Relaxed structures from a DFT study of interstitial Mo in Y2O3 (Ia-3)

They can include metastable forms and reference structures, such as a clean host or a free molecule. Learned potentials proposed many of the starting structures, and made any amorphous part.

A periodic cell (MoO96Y64, charge +5, atomic moments summing to 0.9 μB), relaxed in r2SCAN:
161
Lattice="-10.6087 -10.6087 0 -10.6087 0 -10.6087 0 -10.6087 -10.6087" pbc="T T T"
O -12.359 -12.06 -19.925
O -17.268 -16.906 -19.751
O -14.594 -13.915 -19.756
Mo -13.261 -13.261 -18.565
Y -10.576 -7.943 -18.205
O -14.458 -11.897 -17.653
O -17.279 -14.931 -17.388
O -11.929 -12.608 -17.374
O -9.255 -9.616 -17.38
O -16.967 -19.701 -17.304
O -14.841 -17.414 -17.287
O -14.164 -14.462 -17.206
O -19.724 -17.314 -16.956
O -12.1 -9.285 -16.908
Y -13.232 -18.268 -15.865
Y -15.95 -15.995 -15.871
Y -18.596 -13.633 -15.87
Y -7.946 -8.309 -15.914
Y -10.609 -5.314 -15.917
Y -10.557 -10.552 -15.809
Y -13.331 -13.003 -15.571
O -14.434 -19.832 -14.877
O -17.392 -17.29 -14.891
O -9.13 -11.985 -14.868
O -14.443 -9.247 -14.909
O -12.126 -14.577 -14.808
O -16.907 -14.441 -14.555
O -11.644 -17.407 -14.532
O -14.954 -12.069 -14.527
O -9.581 -9.126 -14.53
O -11.648 -6.81 -14.523
O -14.534 -16.958 -14.427
O -19.821 -14.883 -14.423
O -9.235 -14.867 -14.42
O -12.01 -11.679 -14.446
O -6.693 -9.559 -14.422
Y -15.923 -18.58 -13.597
Y -10.579 -13.284 -13.567
Y -18.21 -15.916 -13.254
Y -2.987 -10.579 -13.314
Y -12.892 -5.347 -13.29
Y -12.928 -15.944 -13.208
Y -13.631 -10.567 -13.232
Y -8.287 -10.605 -13.241
Y -5.335 -13.238 -12.955
Y -10.6 -18.551 -12.925
Y -15.937 -13.261 -12.883
Y -10.608 -7.963 -12.902
O -11.989 -20.172 -12.095
O -9.221 -16.963 -12.1
O -14.542 -14.856 -12.112
O -6.679 -11.655 -12.102
O -17.311 -11.639 -12.099
O -12 -9.556 -12.119
O -9.231 -6.333 -12.088
O -11.645 -14.431 -11.972
O -20.225 -12.082 -11.967
O -9.572 -12.095 -11.996
O -14.875 -9.104 -11.999
O -4.271 -9.115 -11.99
O -6.355 -6.794 -11.997
O -11.569 -3.844 -11.995
O -17.427 -14.522 -11.663
O -6.784 -14.537 -11.654
O -14.429 -11.973 -11.665
O -3.788 -11.946 -11.714
O -9.117 -9.225 -11.66
O -12.089 -17.299 -11.645
O -12.08 -6.666 -11.613
Y -10.574 -21.136 -10.651
Y -18.536 -12.889 -10.652
Y -2.682 -8.254 -10.657
Y -7.968 -18.213 -10.608
Y -15.911 -15.899 -10.608
Y -10.611 -15.91 -10.595
Y -13.256 -13.593 -10.602
Y -8.005 -12.929 -10.63
Y -15.914 -10.599 -10.605
Y -10.624 -10.612 -10.606
Y -5.33 -10.593 -10.634
Y -13.256 -8.315 -10.621
Y -7.942 -7.622 -10.619
Y -10.532 -5.356 -10.647
O -9.109 -14.542 -9.555
O -12.11 -11.978 -9.561
O -17.408 -9.208 -9.566
O -6.8 -9.232 -9.575
O -3.825 -6.668 -9.576
O -14.423 -6.628 -9.614
O -9.095 -3.939 -9.561
O -6.409 -12.112 -9.252
O -9.556 -17.429 -9.219
O -14.869 -14.416 -9.24
O -16.975 -12.091 -9.24
O -11.662 -9.105 -9.236
O -1.073 -9.108 -9.235
O -9.563 -6.793 -9.227
O -11.979 -14.868 -9.108
O -9.247 -11.643 -9.129
O -14.543 -9.53 -9.119
O -3.972 -9.507 -9.118
O -6.689 -6.343 -9.128
O -9.244 -0.983 -9.134
O -12.065 -4.016 -8.87
Y -10.615 -13.254 -8.289
Y -15.947 -7.971 -8.317
Y -5.335 -7.906 -8.294
Y -10.28 -2.665 -8.286
Y -8.327 -15.93 -7.962
Y -18.196 -10.592 -7.951
Y -7.662 -10.563 -7.986
Y -2.395 -10.301 -7.975
Y -2.986 -5.302 -7.964
Y -12.928 -10.611 -7.949
Y -13.519 -5.613 -7.938
Y -8.253 -5.351 -7.927
Y -5.635 -13.248 -7.628
Y -10.579 -8.008 -7.619
Y -5.299 -2.659 -7.625
O -14.544 -11.654 -6.806
O -9.225 -9.57 -6.785
O -11.942 -6.406 -6.795
O -1.371 -6.384 -6.794
O -6.667 -4.27 -6.784
O -9.548 -14.431 -6.673
O -11.655 -12.107 -6.674
O -6.351 -9.121 -6.686
O -4.252 -6.809 -6.677
O -9.505 -3.802 -6.661
O -6.819 -11.975 -6.352
O -3.805 -3.936 -6.353
O -6.806 -1.372 -6.358
O -12.089 -9.245 -6.337
O -9.114 -6.681 -6.339
Y -13.267 -12.929 -5.312
Y -15.912 -10.613 -5.318
Y -10.612 -10.623 -5.305
Y -5.383 -10.557 -5.266
Y -7.972 -8.292 -5.295
Y -2.658 -7.599 -5.293
Y -10.585 -5.321 -5.28
Y -5.29 -5.302 -5.307
Y -7.91 -2.985 -5.283
O -6.797 -6.689 -4.253
O -9.096 -12.001 -4.25
O -1.486 -3.941 -4.248
O -9.559 -9.12 -3.916
O -6.342 -3.819 -3.917
O -4.27 -1.483 -3.941
O -11.981 -11.666 -3.801
O -6.684 -9.581 -3.825
O -3.914 -6.358 -3.795
Y -10.587 -13.261 -3.03
Y -5.306 -7.95 -3.012
Y -8.313 -10.606 -2.66
Y -7.628 -5.308 -2.672
O -3.905 -4.235 -1.468
O -6.333 -6.787 -1.383
O -9.131 -9.232 -1.022
Y -2.584 -2.91 -0.342
Y -5.357 -5.362 -0.104

A periodic cell (MoO48Y32, charge +4, atomic moments summing to 1.9 μB), relaxed in r2SCAN:
81
Lattice="0 0 -10.6087 0 10.6087 0 10.6087 0 0" pbc="T T T"
O 3.799 1.406 -9.564
O 1.492 6.698 -9.587
O 9.115 9.23 -9.592
O 6.707 4.063 -9.327
O 4.277 9.172 -9.263
O 6.711 0.992 -9.16
O 9.572 1.503 -9.238
O 1.03 3.832 -9.249
O 9.278 6.441 -9.207
O 6.061 6.656 -9.203
O 1.393 9.583 -9.154
O 3.996 4.344 -9.009
Y 5.316 2.391 -8.312
Y 0.042 8.031 -8.326
Y 2.948 0.003 -7.968
Y 8.348 0.003 -7.968
Y 2.135 5.307 -7.967
Mo 5.364 5.307 -7.97
Y 8.056 5.303 -7.964
Y 0.044 2.583 -7.61
Y 5.309 8.226 -7.619
O 3.996 6.261 -6.928
O 1.393 1.031 -6.782
O 6.711 9.621 -6.776
O 4.278 1.443 -6.672
O 6.081 3.961 -6.734
O 9.284 4.172 -6.723
O 1.03 6.782 -6.686
O 9.571 9.112 -6.698
O 6.706 6.558 -6.615
O 3.797 9.207 -6.368
O 9.116 1.384 -6.343
O 1.495 3.915 -6.347
Y 10.605 0.011 -5.302
Y 2.659 2.313 -5.295
Y 2.588 7.657 -5.292
Y 7.989 8.313 -5.315
Y 7.996 2.953 -5.243
Y 0.046 5.267 -5.237
Y 5.288 10.6 -5.246
Y 5.354 5.376 -5.013
O 6.786 1.374 -4.269
O 3.833 3.971 -4.254
O 9.077 6.648 -4.33
O 1.483 9.232 -4.281
O 6.358 9.08 -3.951
O 1.037 1.501 -3.929
O 9.546 3.779 -3.909
O 4.2 6.859 -3.936
O 3.915 1.042 -3.808
O 6.703 4.235 -3.772
O 1.353 6.367 -3.804
O 9.201 9.558 -3.846
Y 5.283 2.602 -3.001
Y 10.595 7.989 -3.015
Y 2.289 0.001 -2.663
Y 7.616 0.003 -2.662
Y 2.924 5.306 -2.663
Y 8.342 5.306 -2.66
Y 10.595 2.625 -2.311
Y 5.282 8.01 -2.325
O 6.704 6.38 -1.552
O 9.201 1.058 -1.477
O 1.351 4.246 -1.52
O 3.915 9.57 -1.516
O 6.356 1.535 -1.375
O 4.199 3.751 -1.391
O 9.547 6.835 -1.416
O 1.038 9.11 -1.398
O 3.832 6.641 -1.071
O 6.785 9.238 -1.058
O 1.483 1.381 -1.046
O 9.079 3.96 -0.996
Y 5.356 5.235 -0.317
Y 5.289 0.014 -0.079
Y 0.043 5.345 -0.085
Y 7.997 7.66 -0.085
Y 7.985 2.3 -0.01
Y 2.589 2.955 -0.032
Y 2.659 8.299 -0.03
Y 10.606 10.601 -0.024

A periodic cell (MoO96Y64, charge +6), relaxed in r2SCAN:
161
Lattice="-10.6087 -10.6087 0 -10.6087 0 -10.6087 0 -10.6087 -10.6087" pbc="T T T"
O -12.155 -12.064 -20.124
Mo -19.987 -19.986 -19.987
O -17.321 -16.995 -19.793
O -14.877 -14.445 -19.822
Y -13.605 -15.934 -18.54
Y -12.946 -10.669 -18.529
Y -15.914 -13.259 -18.232
O -9.25 -9.493 -18.021
Y -10.808 -7.748 -18.019
O -17.282 -14.904 -17.43
O -14.516 -11.66 -17.418
O -16.996 -19.792 -17.321
O -14.905 -17.429 -17.281
O -11.641 -12.092 -17.285
O -19.794 -17.321 -16.995
O -14.421 -14.542 -16.955
O -12.081 -9.197 -17.013
Y -13.261 -18.232 -15.913
Y -15.889 -15.889 -15.889
Y -18.541 -13.604 -15.934
Y -13.281 -12.949 -15.899
Y -7.906 -8.243 -15.89
Y -10.692 -10.657 -15.843
O -14.446 -19.822 -14.876
O -17.43 -17.281 -14.904
O -12.108 -14.537 -14.857
O -9.14 -11.974 -14.929
O -14.4 -9.239 -14.882
O -9.565 -9.095 -14.675
O -11.653 -6.791 -14.551
O -11.661 -17.418 -14.516
O -16.956 -14.421 -14.543
O -14.858 -12.108 -14.537
O -14.543 -16.955 -14.421
O -19.823 -14.876 -14.445
O -9.24 -14.882 -14.399
O -11.988 -11.639 -14.428
O -6.695 -9.535 -14.446
Y -15.935 -18.54 -13.605
Y -10.601 -13.265 -13.61
Y -18.233 -15.913 -13.26
Y -12.95 -15.898 -13.28
Y -13.61 -10.6 -13.265
Y -8.29 -10.614 -13.274
Y -3.069 -10.597 -13.319
Y -12.92 -5.301 -13.26
Y -10.669 -18.529 -12.945
Y -15.899 -13.28 -12.949
Y -5.302 -13.259 -12.919
Y -10.616 -7.954 -12.936
O -12.065 -20.123 -12.155
O -9.197 -17.013 -12.081
O -14.538 -14.857 -12.108
O -20.125 -12.155 -12.064
O -6.665 -11.652 -12.109
O -17.286 -11.641 -12.092
O -12.007 -9.553 -12.113
O -9.242 -6.34 -12.113
O -11.64 -14.427 -11.987
O -9.554 -12.113 -12.006
O -14.929 -9.139 -11.974
O -4.292 -9.091 -11.994
O -6.363 -6.777 -12.001
O -11.638 -3.728 -11.964
O -6.792 -14.55 -11.652
O -17.419 -14.516 -11.66
O -9.124 -9.237 -11.702
O -12.109 -6.664 -11.652
O -12.092 -17.285 -11.641
O -14.429 -11.987 -11.639
O -3.728 -11.964 -11.637
Y -7.748 -18.019 -10.808
Y -10.657 -15.843 -10.691
Y -18.53 -12.945 -10.669
Y -15.845 -10.69 -10.657
Y -2.755 -8.257 -10.689
Y -13.266 -13.609 -10.6
Y -7.955 -12.936 -10.615
Y -10.618 -10.617 -10.617
Y -5.307 -10.624 -10.598
Y -13.274 -8.289 -10.615
Y -7.961 -7.627 -10.618
Y -10.599 -5.307 -10.624
Y -5.325 -5.307 -10.617
Y -13.32 -3.068 -10.597
O -9.096 -14.675 -9.564
O -12.114 -12.006 -9.553
O -6.774 -9.242 -9.567
O -3.816 -6.674 -9.588
O -18.019 -9.25 -9.495
O -14.447 -6.694 -9.536
O -9.144 -3.804 -9.533
O -9.494 -18.02 -9.25
O -0.673 -9.317 -9.331
O -9.331 -0.673 -9.318
O -14.883 -14.4 -9.239
O -17.013 -12.081 -9.197
O -6.341 -12.113 -9.242
O -11.703 -9.124 -9.237
O -9.567 -6.773 -9.242
O -11.975 -14.929 -9.14
O -9.237 -11.702 -9.124
O -14.676 -9.564 -9.095
O -3.805 -9.533 -9.144
O -6.686 -6.348 -9.122
O -11.995 -4.291 -9.091
Y -10.615 -13.274 -8.289
Y -5.316 -7.956 -8.3
Y -10.689 -2.754 -8.257
Y -15.891 -7.905 -8.244
Y -12.937 -10.615 -7.954
Y -7.628 -10.617 -7.96
Y -8.301 -5.316 -7.956
Y -3.051 -5.275 -7.972
Y -8.244 -15.89 -7.906
Y -18.019 -10.807 -7.749
Y -10.619 -7.96 -7.627
Y -5.263 -2.712 -7.578
O -14.552 -11.653 -6.791
O -9.243 -9.567 -6.774
O -12.001 -6.362 -6.778
O -6.693 -4.269 -6.791
O -9.536 -14.446 -6.694
O -11.653 -12.108 -6.664
O -6.349 -9.122 -6.685
O -4.27 -6.791 -6.693
O -1.464 -6.215 -6.729
O -9.588 -3.816 -6.674
O -6.778 -12 -6.362
O -12.114 -9.242 -6.34
O -9.123 -6.685 -6.348
O -3.817 -3.917 -6.34
O -6.73 -1.463 -6.216
Y -13.261 -12.919 -5.302
Y -10.625 -10.598 -5.307
Y -5.308 -10.617 -5.324
Y -7.956 -8.3 -5.315
Y -2.713 -7.577 -5.262
Y -10.618 -5.324 -5.307
Y -5.314 -5.314 -5.314
Y -0.009 -5.251 -5.259
Y -7.972 -3.05 -5.275
Y -5.26 -0.009 -5.251
O -9.092 -11.994 -4.292
O -6.792 -6.692 -4.269
O -1.494 -3.919 -4.255
O -6.34 -3.816 -3.917
O -4.256 -1.493 -3.919
O -6.674 -9.587 -3.816
O -9.534 -9.143 -3.804
O -3.917 -6.34 -3.817
O -11.965 -11.637 -3.728
Y -10.598 -13.319 -3.069
Y -5.276 -7.971 -3.05
Y -8.258 -10.689 -2.754
Y -7.578 -5.262 -2.712
O -6.216 -6.729 -1.463
O -3.92 -4.255 -1.494
O -9.318 -9.331 -0.674
Y -0.473 -0.473 -0.473
Y -5.251 -5.259 -0.009

A periodic cell (MoO48Y32, charge +6), relaxed in r2SCAN:
81
Lattice="0 0 -10.6087 0 10.6087 0 10.6087 0 0" pbc="T T T"
Y 5.329 0.028 -10.582
Y 7.993 2.269 -10.598
O 3.824 1.35 -9.53
O 6.907 3.878 -9.515
O 9.083 9.169 -9.506
O 9.607 1.421 -9.233
O 0.834 3.964 -9.161
O 4.06 4.178 -9.214
O 1.402 6.484 -9.195
O 6.243 6.661 -9.194
O 4.256 8.98 -9.176
O 6.703 1.013 -9.098
O 1.419 9.589 -9.146
Y 3.545 6.128 -8.817
O 9.551 6.138 -8.83
Y 5.358 2.596 -8.254
Y 10.598 8.237 -8.261
Y 8.273 0.018 -7.916
Mo 0.47 5.262 -7.861
Y 7.55 5.3 -7.908
Y 3.069 10.58 -7.91
Y 0.018 2.337 -7.611
Y 5.486 8.104 -7.485
O 9.547 4.445 -6.968
O 1.446 1.01 -6.753
O 4.012 6.471 -6.77
O 4.304 1.487 -6.651
O 6.434 3.833 -6.651
O 1.377 4.142 -6.651
O 0.837 6.67 -6.686
O 6.774 9.631 -6.673
O 9.615 9.179 -6.624
O 9.133 1.437 -6.341
O 6.861 6.7 -6.302
O 3.887 9.226 -6.283
Y 2.731 2.317 -5.296
Y 5.318 5.32 -5.262
Y 0.021 0.02 -5.21
Y 5.327 0.011 -5.237
Y 7.903 2.937 -5.217
Y 2.739 7.632 -5.23
Y 8.014 8.31 -5.229
Y 0.066 5.253 -4.903
O 3.753 3.98 -4.277
O 1.512 9.233 -4.264
O 6.819 1.381 -4.216
O 9.186 6.652 -4.207
O 1.081 1.561 -3.932
O 9.521 3.765 -3.899
O 6.379 9.109 -3.872
O 3.91 1.081 -3.835
O 6.648 4.257 -3.769
O 4.256 6.808 -3.827
O 9.255 9.587 -3.769
O 1.435 6.384 -3.704
Y 5.3 2.616 -2.994
Y 0.006 8.028 -2.964
Y 2.323 0.042 -2.678
Y 8.238 5.318 -2.668
Y 7.628 0.011 -2.616
Y 3.053 5.295 -2.581
Y 0.007 2.605 -2.289
Y 5.341 8.017 -2.312
O 9.247 1.049 -1.485
O 1.399 4.243 -1.476
O 6.678 6.396 -1.526
O 3.931 9.573 -1.488
O 4.245 3.737 -1.401
O 1.055 9.138 -1.392
O 6.346 1.506 -1.342
O 9.502 6.889 -1.317
O 9.105 3.975 -1.051
O 1.498 1.376 -1.017
O 6.801 9.237 -0.998
O 3.74 6.537 -0.59
Y 10.591 5.353 -0.281
Y 5.579 5.051 -0.207
Y 2.682 8.467 -0.093
Y 10.598 10.6 -0.061
Y 2.711 2.942 -0.008
Y 7.856 7.673 -0.002

A periodic cell (MoO96Y64, charge +6), relaxed in r2SCAN:
161
Lattice="-10.6087 -10.6087 0 -10.6087 0 -10.6087 0 -10.6087 -10.6087" pbc="T T T"
O -12.103 -12.031 -20.163
O -14.726 -14.426 -19.821
O -17.273 -16.958 -19.72
Y -13.647 -15.919 -18.556
Y -12.963 -10.581 -18.536
Y -15.904 -13.276 -18.206
Y -10.624 -7.958 -18.229
O -17.272 -14.893 -17.377
O -14.519 -11.684 -17.372
O -9.244 -9.598 -17.42
O -16.952 -19.703 -17.29
O -14.746 -17.412 -17.286
O -11.634 -12.091 -17.273
O -19.753 -17.301 -16.963
O -12.132 -9.233 -16.958
O -14.397 -14.569 -16.94
Y -15.916 -15.919 -15.886
Y -18.565 -13.628 -15.908
Y -13.264 -12.933 -15.897
Y -15.904 -10.637 -15.91
Y -10.627 -10.573 -15.886
Y -5.325 -10.585 -15.88
Y -7.98 -8.292 -15.929
Y -13.32 -18.293 -15.84
Y -10.569 -15.963 -15.565
O -14.417 -19.845 -14.868
O -17.418 -17.292 -14.879
O -12.057 -14.585 -14.869
O -9.12 -11.996 -14.896
O -14.441 -9.239 -14.856
O -11.685 -17.465 -14.542
O -16.968 -14.458 -14.45
O -14.878 -12.139 -14.512
O -9.572 -9.115 -14.536
O -11.7 -6.799 -14.531
O -14.546 -16.989 -14.383
O -19.854 -14.888 -14.373
O -9.195 -14.826 -14.411
O -12.002 -11.671 -14.411
O -6.704 -9.577 -14.431
Y -15.946 -18.623 -13.636
Y -10.618 -13.216 -13.574
Y -18.231 -15.943 -13.28
Y -13.618 -10.612 -13.261
Y -8.302 -10.619 -13.265
Y -3.005 -10.611 -13.261
Y -12.992 -5.293 -13.328
Y -12.926 -15.923 -13.245
Y -10.644 -8.004 -12.959
Y -10.603 -18.58 -12.889
Y -15.899 -13.244 -12.916
Y -5.338 -13.243 -12.935
O -14.533 -14.858 -12.154
O -11.981 -20.192 -12.115
O -9.258 -16.938 -12.129
O -17.318 -11.651 -12.128
O -6.699 -11.652 -12.102
O -12.013 -9.557 -12.11
O -9.228 -6.395 -12.094
O -11.701 -14.404 -11.98
O -20.207 -12.079 -12.028
O -9.562 -12.113 -11.993
O -14.898 -9.117 -11.984
O -4.273 -9.109 -11.987
O -6.399 -6.895 -12.049
O -11.683 -3.741 -11.971
O -12.139 -17.301 -11.669
O -3.828 -11.972 -11.659
O -12.109 -6.639 -11.671
O -6.787 -14.535 -11.637
O -14.453 -11.998 -11.635
O -9.144 -9.242 -11.648
O -17.498 -14.66 -11.325
Y -15.643 -16.218 -10.88
Y -10.631 -5.276 -10.922
Y -18.578 -12.754 -10.75
Y -10.621 -21.17 -10.653
Y -7.927 -7.683 -10.662
Y -13.342 -2.914 -10.692
Y -7.956 -18.213 -10.599
Y -10.635 -15.916 -10.591
Y -13.29 -13.615 -10.603
Y -7.97 -12.94 -10.598
Y -10.628 -10.668 -10.65
Y -15.899 -10.591 -10.606
Y -5.34 -10.613 -10.618
Y -2.629 -8.363 -10.61
Y -13.282 -8.298 -10.633
O -9.159 -14.543 -9.554
O -12.152 -12.007 -9.567
O -6.83 -9.257 -9.559
O -17.401 -9.248 -9.563
O -3.745 -6.762 -9.558
O -14.398 -6.673 -9.551
O -11.637 -9.142 -9.269
O -6.591 -6.442 -9.273
O -9.575 -17.414 -9.242
O -15.224 -14.618 -9.22
O -17.003 -12.226 -9.219
O -6.336 -12.144 -9.23
O -1.045 -9.165 -9.231
O -9.736 -6.66 -9.194
O -9.152 -4.123 -9.229
O -9.2 -1.035 -9.18
O -12.085 -14.855 -9.125
O -9.26 -11.65 -9.107
O -14.531 -9.573 -9.136
O -3.944 -9.605 -9.115
O -11.614 -4.491 -8.857
Y -6.949 -4.452 -8.909
Y -10.628 -13.277 -8.285
Y -15.909 -7.96 -8.299
Y -5.291 -8.02 -8.288
Y -10.631 -2.378 -8.303
Y -8.306 -15.92 -7.95
Y -7.593 -10.681 -7.959
Y -12.927 -10.629 -7.983
Y -18.211 -10.578 -7.94
Mo -10.077 -5.343 -7.904
Y -3.028 -5.336 -7.938
Y -10.613 -8.261 -7.642
Y -5.167 -2.487 -7.515
O -11.639 -6.165 -7.013
O -9.188 -9.575 -6.779
O -1.41 -6.356 -6.797
O -6.663 -4.128 -6.828
O -9.57 -14.422 -6.663
O -11.65 -12.064 -6.68
O -14.487 -11.559 -6.744
O -6.339 -9.16 -6.687
O -4.316 -6.788 -6.69
O -9.212 -6.472 -6.672
O -9.757 -3.931 -6.723
O -12.09 -9.18 -6.373
O -3.802 -3.885 -6.36
O -6.778 -12.027 -6.336
O -6.765 -1.355 -6.336
Y -13.238 -12.899 -5.277
Y -10.604 -10.638 -5.276
Y -7.881 -8.323 -5.314
Y -2.679 -7.623 -5.312
Y -5.326 -5.292 -5.328
Y -0.019 -5.322 -5.312
Y -7.9 -2.965 -5.278
O -9.12 -11.98 -4.275
O -6.873 -6.647 -4.313
O -1.503 -3.917 -4.247
O -9.555 -9.056 -3.967
O -6.707 -9.536 -3.853
O -6.369 -3.784 -3.945
O -4.262 -1.482 -3.924
O -11.983 -11.628 -3.812
O -3.983 -6.33 -3.833
Y -10.617 -13.245 -3.039
Y -5.313 -7.953 -3.001
Y -8.319 -10.564 -2.709
Y -7.591 -5.299 -2.61
O -3.94 -4.229 -1.5
O -6.342 -6.782 -1.382
O -9.114 -9.23 -1.058
Y -5.303 -5.306 -0.003

A periodic cell (MoO48Y32, charge +6), relaxed in r2SCAN:
81
Lattice="0 0 -10.6087 0 10.6087 0 10.6087 0 0" pbc="T T T"
Y 5.326 0.042 -10.596
Y 7.965 2.317 -10.606
Y 2.658 2.952 -10.607
Y 10.522 5.304 -10.582
Y 7.962 7.646 -10.605
Y 2.658 8.393 -10.606
O 3.851 1.429 -9.571
O 6.815 3.935 -9.564
O 1.455 6.755 -9.629
O 9.148 9.235 -9.559
O 9.578 1.515 -9.233
O 1.079 3.828 -9.169
O 3.966 4.308 -9.184
O 6.361 6.8 -9.244
O 4.29 9.155 -9.239
O 6.699 1.065 -9.101
O 9.248 6.391 -9.067
O 1.39 9.61 -9.111
Y 10.592 8.044 -8.35
Y 5.34 2.677 -8.284
Y 2.329 5.356 -8.312
Y 8.317 0.022 -7.995
Y 3.026 0.06 -8.045
Y 7.629 5.298 -8.026
Y 10.579 2.58 -7.67
Y 5.447 8.088 -7.712
O 9.248 4.21 -6.873
O 1.377 1.033 -6.78
O 6.741 9.586 -6.827
O 4.285 1.49 -6.691
O 6.373 3.879 -6.614
O 3.845 5.872 -6.57
O 9.652 9.072 -6.641
O 1.409 6.62 -6.453
O 3.921 9.266 -6.455
O 9.111 1.364 -6.366
O 6.856 6.744 -6.395
O 1.684 4.001 -6.232
Y 10.218 5.403 -5.394
Y 5.407 0.055 -5.337
Y 10.527 0.053 -5.269
Y 2.663 2.039 -5.305
Y 7.964 2.918 -5.304
Mo 2.66 5.247 -5.304
Y 2.665 8.112 -5.307
Y 7.965 8.377 -5.301
Y 5.707 5.399 -5.208
O 3.672 4.003 -4.411
O 6.82 1.365 -4.236
O 9.08 6.749 -4.206
O 3.881 6.622 -4.121
O 1.398 9.253 -4.149
O 9.548 3.873 -3.991
O 1.465 5.784 -4.023
O 6.272 9.067 -3.966
O 1.039 1.493 -3.916
O 3.945 1.034 -3.826
O 9.184 9.595 -3.779
O 6.681 4.212 -3.73
Y 5.352 2.579 -2.937
Y 10.468 8.099 -2.885
Y 7.61 0.022 -2.607
Y 2.295 0.06 -2.563
Y 8.303 5.302 -2.579
Y 10.591 2.683 -2.32
Y 2.994 5.35 -2.284
Y 5.335 8.041 -2.254
O 9.23 1.067 -1.505
O 6.679 6.387 -1.534
O 3.929 9.608 -1.492
O 6.351 1.515 -1.37
O 4.243 3.82 -1.435
O 1.353 4.308 -1.413
O 9.563 6.805 -1.354
O 1.029 9.161 -1.365
O 1.47 1.428 -1.037
O 9.111 3.937 -1.041
O 3.862 6.754 -0.967
O 6.779 9.233 -1.046
Y 10.604 0.046 -0.007
Y 5.404 5.303 -0.022

A periodic cell (MoO48Y32, charge +5, atomic moments summing to 0.9 μB), relaxed in r2SCAN:
81
Lattice="0 0 -10.6087 0 10.6087 0 10.6087 0 0" pbc="T T T"
Y 5.31 5.27 -10.606
Y 0.101 10.6 -10.605
O 3.817 1.362 -9.571
O 6.786 3.883 -9.576
O 1.485 6.678 -9.566
O 9.179 9.162 -9.639
O 6.675 0.999 -9.189
O 9.569 1.482 -9.208
O 1.055 3.786 -9.238
O 6.347 6.764 -9.238
O 4.273 9.105 -9.248
O 3.937 4.237 -9.111
O 9.242 6.305 -9.117
O 1.384 9.524 -9.078
Y 5.298 2.617 -8.294
Y 0.028 7.879 -8.34
Y 8.324 10.574 -8.294
Y 7.614 5.24 -8.034
Y 2.316 5.283 -8.002
Y 3.01 10.607 -8.023
Y 0.045 2.7 -7.669
Y 5.207 7.851 -7.696
O 1.399 1.089 -6.876
O 9.251 4.247 -6.786
O 3.905 6.327 -6.837
O 6.351 3.8 -6.698
O 0.991 6.822 -6.653
O 4.254 1.435 -6.624
O 6.757 9.992 -6.614
O 6.722 6.642 -6.453
O 9.273 9.228 -6.532
O 1.519 3.935 -6.376
O 3.785 9.172 -6.387
O 8.993 1.265 -6.279
Y 0.371 10.529 -5.407
Y 2.664 2.378 -5.309
Y 7.969 3.175 -5.312
Y 0.087 5.239 -5.283
Y 5.245 5.243 -5.341
Y 2.667 7.533 -5.313
Y 7.973 7.827 -5.301
Mo 7.963 10.577 -5.322
Y 4.953 10.527 -5.199
O 6.923 1.266 -4.372
O 3.815 3.936 -4.248
O 9.23 6.642 -4.158
O 1.541 9.168 -4.233
O 6.654 9.215 -4.086
O 1.075 1.435 -3.991
O 4.342 6.824 -3.969
O 9.165 10.023 -4.019
O 9.591 3.796 -3.925
O 6.694 4.251 -3.838
O 1.436 6.317 -3.787
O 3.926 1.097 -3.738
Y 5.29 2.707 -2.956
Y 0.14 7.828 -2.914
Y 8.331 5.233 -2.584
Y 3.029 5.285 -2.62
Y 2.324 10.602 -2.598
Y 0.034 2.617 -2.326
Y 5.314 7.887 -2.289
Y 7.615 10.582 -2.345
O 1.404 4.234 -1.511
O 6.707 6.31 -1.505
O 3.956 9.529 -1.543
O 9.269 0.995 -1.434
O 6.377 1.489 -1.421
O 4.285 3.791 -1.381
O 9.603 6.751 -1.378
O 1.07 9.097 -1.37
O 1.522 1.362 -1.053
O 3.857 6.682 -1.056
O 9.161 3.879 -1.042
O 6.778 9.169 -0.986
Y 7.97 2.346 -0.007
Y 2.67 2.985 -0.005
Y 0.031 5.262 -0.012
Y 7.974 7.527 -0.008
Y 2.673 8.264 -0.004
Y 5.24 10.603 -0.021
